Relaxed structures: Hf4S5Te3

A uniaxial stress strained Hf4S5Te3 along [010]. Positive strain is tensile. Indices refer to the conventional cell of the ordered crystal (Pm). The atoms and the rest of the lattice relaxed, so that the only stress is the imposed one.

Hf4S5Te3 (Pm), -1.5% uniaxial strain along [010], relaxed in PBE+D3(BJ) (VASP):
{"group": "Pm", "cell": {"a": 6.404, "b": 3.647, "c": 12.543, "beta": 92.12}, "sites": [["Hf", "1a", 0.4728, 0, 0.0109], ["Hf", "1a", 0.5359, 0, 0.498], ["Hf", "1b", 0.0083, 0.5, 0.4957], ["Hf", "1b", 0.9847, 0.5, 0.0106], ["S", "1a", 0.1497, 0, 0.1228], ["S", "1a", 0.8507, 0, 0.3822], ["S", "1b", 0.3045, 0.5, 0.8968], ["S", "1b", 0.658, 0.5, 0.1207], ["S", "1b", 0.6937, 0.5, 0.6108], ["Te", "1a", 0.2042, 0, 0.6474], ["Te", "1a", 0.797, 0, 0.8561], ["Te", "1b", 0.3405, 0.5, 0.3481]]}

Hf4S5Te3 (Pm), +1.5% uniaxial strain along [010], relaxed in PBE+D3(BJ) (VASP):
{"group": "Pm", "cell": {"a": 6.376, "b": 3.758, "c": 12.466, "beta": 92.73}, "sites": [["Hf", "1a", 0.4739, 0, 0.011], ["Hf", "1a", 0.5353, 0, 0.4983], ["Hf", "1b", 0.0084, 0.5, 0.496], ["Hf", "1b", 0.9853, 0.5, 0.0099], ["S", "1a", 0.1488, 0, 0.1207], ["S", "1a", 0.8512, 0, 0.3842], ["S", "1b", 0.3058, 0.5, 0.8979], ["S", "1b", 0.6586, 0.5, 0.1198], ["S", "1b", 0.6923, 0.5, 0.6094], ["Te", "1a", 0.204, 0, 0.6469], ["Te", "1a", 0.7963, 0, 0.8568], ["Te", "1b", 0.3401, 0.5, 0.3491]]}

Hf4S5Te3 (Pm), +3% uniaxial strain along [010], relaxed in PBE+D3(BJ) (VASP):
{"group": "Pm", "cell": {"a": 6.358, "b": 3.814, "c": 12.435, "beta": 93.12}, "sites": [["Hf", "1a", 0.474, 0, 0.0111], ["Hf", "1a", 0.5357, 0, 0.4984], ["Hf", "1b", 0.0084, 0.5, 0.4961], ["Hf", "1b", 0.9855, 0.5, 0.0098], ["S", "1a", 0.1483, 0, 0.1199], ["S", "1a", 0.852, 0, 0.385], ["S", "1b", 0.3057, 0.5, 0.8985], ["S", "1b", 0.6587, 0.5, 0.1194], ["S", "1b", 0.692, 0.5, 0.6087], ["Te", "1a", 0.2048, 0, 0.6468], ["Te", "1a", 0.7952, 0, 0.8569], ["Te", "1b", 0.3397, 0.5, 0.3494]]}

Hf4S5Te3 (Pm), +3% uniaxial strain along [010], other dimensions held, relaxed in PBE+D3(BJ) (VASP):
{"group": "Pm", "cell": {"a": 6.391, "b": 3.814, "c": 12.503, "beta": 92.42}, "sites": [["Hf", "1a", 0.473, 0, 0.0108], ["Hf", "1a", 0.5364, 0, 0.4984], ["Hf", "1b", 0.0087, 0.5, 0.4965], ["Hf", "1b", 0.985, 0.5, 0.0097], ["S", "1a", 0.1457, 0, 0.119], ["S", "1a", 0.8549, 0, 0.3863], ["S", "1b", 0.3071, 0.5, 0.8991], ["S", "1b", 0.6558, 0.5, 0.1179], ["S", "1b", 0.6902, 0.5, 0.608], ["Te", "1a", 0.2026, 0, 0.6458], ["Te", "1a", 0.7978, 0, 0.8579], ["Te", "1b", 0.3428, 0.5, 0.3506]]}
